Crystal record: TiMoNiAu (P4mm)

This crystal was derived from TiTaNiAu (P4mm) by replacing Ta by Mo.

Structure relaxed by r2SCAN in our DFT code. Relaxed separately: PBEsol (our DFT code).

Computing times, on virtual CPUs of a shared AMD EPYC server
Method | k-points | One run
r2SCAN (our DFT code) | 11×11×6 | 47 s on 1 CPU
PBEsol (our DFT code) | 11×11×6 | 24 s on 1 CPU
r2SCAN-L (VASP) | 11×11×6 | not given
LAK (VASP) | 11×11×6 | not given
HSE06 (our DFT code) | 9×9×5 | 68 s on 2 CPUs
RPA@r2SCAN (VASP) | n/a | not given
One run is the wall time to compute the 4-atom cell from scratch, at fixed geometry with those k-points, plus any analysis of its bands, orbitals and charges, which differs between methods. The RPA's time for a cell covers about twenty starts of its program, on the primitive cell and several k-meshes, which count as one run.

The properties listed below are for a state with no moment on Ni. The plasma energy is the unscreened one, from the bands' slopes on the Fermi surface, which was sampled on a fine grid of its own, and not on the k-mesh. It is not the plasmon's energy, which is shifted by transitions between bands. Among metals that have been measured, Drude fits to optical data mostly come within 10% of such values for simple and noble metals. They are up to about 40% lower for transition metals and their compounds, and lower still for strongly correlated ones. The mean over directions is a root mean square. Spin-orbit coupling can matter with Au: in tests on metals with 5d elements, it lowered the plasma energy by 5% typically and 17% at most. The product ρλ of resistivity and mean free path follows from the Fermi surface alone, which was sampled on a fine grid of its own, and not on the k-mesh. It assumes one mean free path λ for all electrons, and gives neither ρ nor λ by itself. The smaller it is, the less resistivity a thin film's or wire's surfaces add. As a guide to real films it is rough: among metals that have been measured, fits to resistivity against thickness match it for some, and are larger for most, at times tenfold. The mean over directions is a harmonic one, and can be far from the value in any one direction: here the values in the basal plane and along c differ by a factor of up to 2.0. Spin-orbit coupling can matter with Au: in tests on W and Pt, it raised ρλ by 10 to 25%.

The crystal is tetragonal (P4mm). Its primitive cell in extended XYZ format, in Å:
4
Lattice="3.1843 0 0 0 3.1843 0 0 0 5.8574" pbc="T T T"
Ti 0 0 0.059
Ni 0 0 2.841
Mo 1.592 1.592 1.641
Au 1.592 1.592 4.389

At 0 K, PBEsol finds it unstable against strain. The RPA's numerical error is about 5 meV per atom in a crystal with a clear gap and 15 in one without, or at times three times that, so it doesn't resolve smaller differences. Its formation energies count from magnetic elements whose own energies can be 0.1 to 0.2 eV per atom off. In RPA@r2SCAN (VASP), at the r2SCAN geometry, this crystal's formation energy from the elements is −0.147 eV/atom.

Method | Formation energy (eV/atom) | Volume per atom (Å³) | Drude plasma energy (mean over directions), in eV | Resistivity times mean free path, ρλ (mean over directions), in 10⁻¹⁶ Ω m²
r2SCAN | −0.140 | 14.85 | 3.52 | 9.0
PBEsol | −0.165 | 14.56 | 3.58 | 8.5

It has no band gap in r2SCAN, and the states at the Fermi level are mainly Mo d and Ni d. It has none in HSE06 either.